Relaxed structures: LaC2

The outermost plane of C on both faces of a (001) film of LaC2 was replaced by B, Si or I. The film has 12 atoms in its cell. They relaxed, at the in-plane lattice that an earlier step gave it.

A (001) film of LaC2, about 13 Å thick, relaxed in PBEsol:
12
Lattice="3.8917 0 0 0 3.8917 0 0 0 24.0862" pbc="T T F"
C 0 0 6.539
La 1.946 1.946 7.245
C 0 0 7.827
C 1.946 1.946 9.733
La 0 0 10.422
C 1.946 1.946 11.032
C 0 0 13.055
La 1.946 1.946 13.664
C 0 0 14.353
C 1.946 1.946 16.259
La 0 0 16.841
C 1.946 1.946 17.547

A (001) film of LaC2, about 13 Å thick, with B for the outermost C, relaxed in PBEsol:
12
Lattice="3.8917 0 0 0 3.8917 0 0 0 24.0061" pbc="T T F"
B 0 0 6.33
La 1.946 1.946 7.181
C 0 0 7.732
C 1.946 1.946 9.739
La 0 0 10.341
C 1.946 1.946 11.031
C 0 0 12.975
La 1.946 1.946 13.666
C 0 0 14.267
C 1.946 1.946 16.274
La 0 0 16.826
B 1.946 1.946 17.676

A (001) film of LaC2, about 13 Å thick, with Si for the outermost C, relaxed in PBEsol:
12
Lattice="3.8917 0 0 0 3.8917 0 0 0 24.0061" pbc="T T F"
Si 0 0 5.782
La 1.946 1.946 7.331
C 0 0 7.566
C 1.946 1.946 9.82
La 0 0 10.272
C 1.946 1.946 11.111
C 0 0 12.895
La 1.946 1.946 13.734
C 0 0 14.186
C 1.946 1.946 16.44
La 0 0 16.675
Si 1.946 1.946 18.224

A (001) film of LaC2, about 13 Å thick, with I for the outermost C, relaxed in PBEsol:
12
Lattice="3.8917 0 0 0 3.8917 0 0 0 24.0061" pbc="T T F"
I 0 0 5.487
La 1.946 1.946 7.379
C 0 0 7.736
C 1.946 1.946 9.856
La 0 0 10.302
C 1.946 1.946 11.148
C 0 0 12.858
La 1.946 1.946 13.704
C 0 0 14.15
C 1.946 1.946 16.27
La 0 0 16.627
I 1.946 1.946 18.519
